Relaxed structures: TaWV2C4

In TaWV2C4, every V atom was replaced by Ti, Cr or Hf. Each began in the structure of TaWV2C4, and the atoms and the lattice relaxed within its symmetry.

TaWTi2C4 (C2/m), relaxed in r2SCAN:
{"group": "C2/m", "cell": {"a": 10.26, "b": 3.085, "c": 5.343, "beta": 99.97}, "sites": [["C", "4i", 0.1258, 0, 0.8783], ["C", "4i", 0.1262, 0.5, 0.3729], ["Ta", "2c", 0, 0, 0.5], ["Ti", "4i", 0.2495, 0.5, 0.7508], ["W", "2b", 0, 0.5, 0]]}

TaWTi2C4 (C2/m), relaxed in HSE06:
{"group": "C2/m", "cell": {"a": 10.214, "b": 3.07, "c": 5.313, "beta": 99.94}, "sites": [["C", "4i", 0.1264, 0, 0.8787], ["C", "4i", 0.127, 0.5, 0.373], ["Ta", "2c", 0, 0, 0.5], ["Ti", "4i", 0.2494, 0.5, 0.7506], ["W", "2b", 0, 0.5, 0]]}

TaWCr2C4 (C2/m), spin-polarized, unstable to distortion according to a learned potential, relaxed in r2SCAN (doubtful):
{"group": "C2/m", "cell": {"a": 9.847, "b": 3.086, "c": 5.347, "beta": 100.45}, "sites": [["C", "4i", 0.1287, 0, 0.8799], ["C", "4i", 0.1292, 0.5, 0.373], ["Cr", "4i", 0.25, 0.5, 0.7527], ["Ta", "2c", 0, 0, 0.5], ["W", "2b", 0, 0.5, 0]]}

TaWCr2C4 (C2/m), spin-polarized, unstable to distortion according to a learned potential, relaxed in HSE06 (doubtful):
{"group": "C2/m", "cell": {"a": 9.864, "b": 3.082, "c": 5.337, "beta": 100.41}, "sites": [["C", "4i", 0.1271, 0, 0.8801], ["C", "4i", 0.1278, 0.5, 0.3718], ["Cr", "4i", 0.2491, 0.5, 0.7519], ["Ta", "2c", 0, 0, 0.5], ["W", "2b", 0, 0.5, 0]]}

TaWHf2C4 (C2/m), relaxed in PBEsol:
{"group": "C2/m", "cell": {"a": 10.566, "b": 3.166, "c": 5.48, "beta": 99.91}, "sites": [["C", "4i", 0.119, 0, 0.8757], ["C", "4i", 0.1198, 0.5, 0.3712], ["Hf", "4i", 0.2492, 0.5, 0.7503], ["Ta", "2c", 0, 0, 0.5], ["W", "2b", 0, 0.5, 0]]}

TaWHf2C4 (C2/m), relaxed in HSE06:
{"group": "C2/m", "cell": {"a": 10.609, "b": 3.175, "c": 5.498, "beta": 99.9}, "sites": [["C", "4i", 0.1187, 0, 0.8757], ["C", "4i", 0.1195, 0.5, 0.3715], ["Hf", "4i", 0.2493, 0.5, 0.7504], ["Ta", "2c", 0, 0, 0.5], ["W", "2b", 0, 0.5, 0]]}

TaWCr2C4 (C2/m), held on the lattice of TaWV2C4, spin-polarized, relaxed in PBEsol:
{"group": "C2/m", "cell": {"a": 9.938, "b": 3.02, "c": 5.257, "beta": 99.97}, "sites": [["C", "4i", 0.1322, 0, 0.8792], ["C", "4i", 0.1346, 0.5, 0.3747], ["Cr", "4i", 0.2383, 0, 0.2375], ["Ta", "2c", 0, 0, 0.5], ["W", "2b", 0, 0.5, 0]]}

TaWCr2C4 (C2/m), held on the lattice of TaWV2C4, spin-polarized, relaxed in r2SCAN (doubtful):
{"group": "C2/m", "cell": {"a": 9.995, "b": 3.034, "c": 5.294, "beta": 99.85}, "sites": [["C", "4i", 0.129, 0, 0.8795], ["C", "4i", 0.1296, 0.5, 0.3727], ["Cr", "4i", 0.2499, 0.5, 0.7524], ["Ta", "2c", 0, 0, 0.5], ["W", "2b", 0, 0.5, 0]]}

TaWCr2C4 (C2/m), held on the lattice of TaWV2C4, spin-polarized, relaxed in HSE06 (doubtful):
{"group": "C2/m", "cell": {"a": 9.935, "b": 3.007, "c": 5.279, "beta": 99.72}, "sites": [["C", "4i", 0.1276, 0, 0.8795], ["C", "4i", 0.1284, 0.5, 0.3714], ["Cr", "4i", 0.249, 0.5, 0.7517], ["Ta", "2c", 0, 0, 0.5], ["W", "2b", 0, 0.5, 0]]}
